In4Al4BiAs7 (Imm2)

This crystal was derived from InAlSb2 (P-4m2) by replacing Sb by Bi, then replacing 87.5% of the Bi by As in an ordered pattern.

Structure relaxed by PBE in the program VASP. Relaxed separately: the machine-learned potential PET-OMAD-S+D3(BJ).

Computing times, on virtual CPUs of a shared server
Method | k-points | One run
PBE (VASP) | 4×4×4 | 4.4 min on 4 CPUs
HSE06+D3(BJ) (VASP) | 2×2×2 | 12 min on 8 CPUs
PET-OMAD-S+D3(BJ) | n/a | under 1 s on 1 CPU
One run is the wall time to compute the 16-atom cell from scratch, at fixed geometry with those k-points, plus any analysis of its bands, orbitals and charges, which differs between methods.

Method | Formation energy (eV/atom) | Volume per atom (Å³) | Bulk modulus (GPa)
PBE | −0.273 | 27.52 | n/a
PET-OMAD-S+D3(BJ) | −0.158 | 25.61 | 60

It has no band gap in PBE.

At 0 K, PET-OMAD-S+D3(BJ) finds no imaginary vibration at the zone centre. Its PBE energy of mixing from InAlBi2 and InAlAs2 in the P-4m2 structure is +28 meV/atom.

The crystal is orthorhombic (Imm2). Its primitive cell in extended XYZ format, in Å:
16
Lattice="-4.2771 -4.2514 6.0531 4.2771 -4.2514 -6.0531 4.2771 -4.2514 6.0531" pbc="T T T"
Al 8.417 -8.503 0.078
Al 0.003 -8.503 6.041
Al 4.414 -8.503 0.078
Al 4.274 -8.503 6.041
In 6.416 -10.547 2.955
In 2.139 -6.395 3.02
In 2.139 -10.611 3.019
In 6.416 -6.459 2.955
As 0 -2.132 1.385
As 4.278 -6.371 1.385
As 0.001 -6.383 7.438
As 0 -6.371 1.385
As 2.139 -4.251 -1.38
As 2.139 -4.251 4.648
As 2.139 -8.503 4.673
Bi -2.139 -4.251 4.704